Crystal record: NiCu4 (C2/m)

The starting structure is that of Cu (Fm-3m), with 1/5 of the Cu replaced by Ni in one ordered arrangement.

VASP relaxed the cell in PBE, with PBE PAW potentials (Ni, Cu), a 500 eV cutoff, Gaussian smearing of 0.1 eV. A copy was also relaxed with the machine-learned potential MACE-MPA-0.

Computing times, on virtual CPUs of a shared server
Method | k-points | One run
PBE (VASP) | 15×15×15 | 3.1 min on 8 CPUs
MACE-MPA-0 | n/a | under 1 s on 1 CPU
One run is the wall time to compute the 5-atom cell from scratch, at fixed geometry with those k-points, plus any analysis of its bands, orbitals and charges, which differs between methods.

The density of states is a broadened average over interpolated bands, and can be 20% or more from the value at the Fermi level itself. The properties listed below are for a state with no moment on Ni.

Method | Formation energy (eV/atom) | Volume per atom (Å³) | Bulk modulus (GPa) | Density of states at E_F (states/eV per atom)
PBE | 0.006 | 11.71 | n/a | 0.47
MACE-MPA-0 | 0.004 | 11.76 | 141 | n/a

It has no band gap in PBE, and the states at the Fermi level are mainly Ni d and Cu d.

At 0 K, MACE-MPA-0 finds no imaginary vibration in a supercell of 80 atoms.

Monoclinic, C2/m (No. 12), with a = 8.449 Å, b = 2.551 Å, c = 6.246 Å, β = 119.5°
Ni 2a (0, 0, 0)
Cu 4i (0.798, 0, 0.198), 4i (0.598, 0, 0.395)